Relaxed structures: CdIn2SiO6

In CdIn2SiO6, every Cd atom was replaced by Mg or Zn. Each began in the structure of CdIn2SiO6, and the atoms and the lattice relaxed within its symmetry.

CdIn2SiO6 (P-6m2), unstable to distortion according to a learned potential, relaxed in PBE+D3(BJ) (Quantum ESPRESSO):
{"group": "P-6m2", "cell": {"a": 3.472, "c": 12.334}, "sites": [["Cd", "1c", "1/3", "2/3", 0], ["In", "2g", 0, 0, 0.262], ["O", "1a", 0, 0, 0], ["O", "1b", 0, 0, 0.5], ["O", "2h", "1/3", "2/3", 0.2051], ["O", "2i", "2/3", "1/3", 0.3664], ["Si", "1f", "2/3", "1/3", 0.5]]}

MgIn2SiO6 (P-6m2), unstable to distortion according to a learned potential, relaxed in PBE+D3(BJ) (Quantum ESPRESSO):
{"group": "P-6m2", "cell": {"a": 3.387, "c": 11.583}, "sites": [["In", "2g", 0, 0, 0.2415], ["Mg", "1c", "1/3", "2/3", 0], ["O", "1a", 0, 0, 0], ["O", "1b", 0, 0, 0.5], ["O", "2h", "1/3", "2/3", 0.1823], ["O", "2i", "2/3", "1/3", 0.3574], ["Si", "1f", "2/3", "1/3", 0.5]]}

ZnIn2SiO6 (P-6m2), unstable to distortion according to a learned potential, relaxed in PBE+D3(BJ) (Quantum ESPRESSO):
{"group": "P-6m2", "cell": {"a": 3.35, "c": 12.09}, "sites": [["In", "2g", 0, 0, 0.2508], ["O", "1a", 0, 0, 0], ["O", "1b", 0, 0, 0.5], ["O", "2h", "1/3", "2/3", 0.1889], ["O", "2i", "2/3", "1/3", 0.3628], ["Si", "1f", "2/3", "1/3", 0.5], ["Zn", "1c", "1/3", "2/3", 0]]}

MgIn2SiO6 (P-6m2), held on the lattice of CdIn2SiO6, relaxed in PBE+D3(BJ) (Quantum ESPRESSO):
{"group": "P-6m2", "cell": {"a": 3.473, "c": 12.322}, "sites": [["In", "2g", 0, 0, 0.2523], ["Mg", "1c", "1/3", "2/3", 0], ["O", "1a", 0, 0, 0], ["O", "1b", 0, 0, 0.5], ["O", "2h", "1/3", "2/3", 0.1934], ["O", "2i", "2/3", "1/3", 0.3646], ["Si", "1f", "2/3", "1/3", 0.5]]}
